Hexagonal Zr6CrAs2 from first principles

The starting structure is a calculated one from the Open Quantum Materials Database.

We optimised the atoms and lattice with plane-wave r2SCAN in VASP, keeping the symmetry. We then ran the hybrid HSE06 (VASP) on the result. For comparison we relaxed it with PBEsol (VASP) and the machine-learned potential SevenNet-0.

Computing times, on virtual CPUs of a shared Intel Xeon server
Method | k-points | One run
r2SCAN (VASP) | 5×5×9 | not given
r2SCAN (GPAW) | 5×5×9 | 13 min on 8 CPUs
PBEsol (VASP) | 5×5×9 | not given
MS2 (VASP) | 5×5×9 | not given
MS-PBEl (VASP) | 5×5×9 | not given
HSE06 (VASP) | 6×6×10 | not given
SevenNet-0 | n/a | under 1 s on 1 CPU
PBEsol+DMFT (w2dynamics) | 10×6×6 | not given
One run is the wall time to compute the 9-atom cell from scratch, at fixed geometry with those k-points, plus any analysis of its bands, orbitals and charges, which differs between methods. HSE06 (VASP) takes its exact exchange from every second k-point along each axis. DMFT's k-points and times are for primitive cells, which can have fewer atoms, and one run covers its bands and all the iterations of its loop.

The properties listed below are for a state with no moment on Cr. HSE06 tends to make a metal's bands too wide and its moments too large, so a GGA is often nearer to measurement. The density of states is a broadened average over interpolated bands, and can be 20% or more from the value at the Fermi level itself.

The crystal is hexagonal (P-62m). Its primitive cell in POSCAR format:
Zr6CrAs2
1.0
7.478 0 0
-3.739 6.4762 0
0 0 3.6479
Cr As Zr
1 2 6
Direct
0 0 0
0.6667 0.3333 0.5
0.3333 0.6667 0.5
0 0.5859 0
0.5859 0 0
0.4141 0.4141 0
0 0.2468 0.5
0.2468 0 0.5
0.7532 0.7532 0.5

Property | r2SCAN | HSE06 | PBEsol | SevenNet-0
Formation energy (eV/atom) | −0.635 | n/a | −0.644 | −0.588
Volume per atom (Å³) | 19.63 | n/a | 18.99 | 20.27
Bulk modulus (GPa) | n/a | n/a | n/a | 118
Density of states at E_F (states/eV per atom) | 0.82 | 0.54 | 0.83 | n/a

It has no band gap in r2SCAN, and the states at the Fermi level are mainly Zr d and Cr d. It has none in HSE06 either. Dynamical mean-field theory (PBEsol+DMFT in w2dynamics; U = 4.5 eV and J = 0.7 eV on Cr d; a static U of 2 eV on As p) describes the paramagnet at 600 K. Such results depend on U and J, and some true Mott insulators stay metals. The paramagnet is a Fermi liquid. It has a mass enhancement of 1.1 and no large unscreened d moment.

At 0 K, SevenNet-0 finds no imaginary vibration in a supercell of 18 atoms.